Crystal record: ZrPb3S4Se4 (P3m1)

This crystal was derived from ZrSn3S4Se4 (P3m1; itself made from SnSe2 by substitution) by replacing Sn by Pb.

Method
PBE+D3(BJ): plane-wave DFT (VASP), gave the structure

Computing times, on virtual CPUs of a shared server
Method | k-points | One run
PBE+D3(BJ) (VASP) | 10×10×2 | 4.2 min on 2 CPUs
One run is the wall time to compute the 12-atom cell from scratch, at fixed geometry with those k-points, plus any analysis of its bands, orbitals and charges, which differs between methods.

A machine-learned potential finds that this structure, once disturbed, distorts and gains at least 73 meV per atom. The density of states is a broadened average over interpolated bands, and can be 20% or more from the value at the Fermi level itself. The formation energy's elemental references include the S8 molecule.

Structure
data_ZrPb3S4Se4
_symmetry_space_group_name_H-M 'P3m1'
_symmetry_Int_Tables_number 156
_cell_length_a 3.9
_cell_length_b 3.9
_cell_length_c 22.103
_cell_angle_alpha 90
_cell_angle_beta 90
_cell_angle_gamma 120
loop_
_atom_site_label
_atom_site_fract_x
_atom_site_fract_y
_atom_site_fract_z
S1 0.6667 0.3333 0.4302
S2 0.6667 0.3333 0.6601
S3 0.3333 0.6667 0.5738
S4 0.6667 0.3333 0.9357
Se1 0.6667 0.3333 0.1889
Se2 0.3333 0.6667 0.0646
Se3 0.3333 0.6667 0.3456
Se4 0.3333 0.6667 0.8072
Zr1 0 0 0.9938
Pb1 0 0 0.265
Pb2 0 0 0.5038
Pb3 0 0 0.7313

Properties
Property | PBE+D3(BJ)
Formation energy (eV/atom) | −0.411
Volume per atom (Å³) | 24.27
Density of states within 0.4 eV of E_F (states/eV per atom) | 0.41

It has no band gap in PBE+D3(BJ), and the states at the Fermi level are mainly Se p and S p.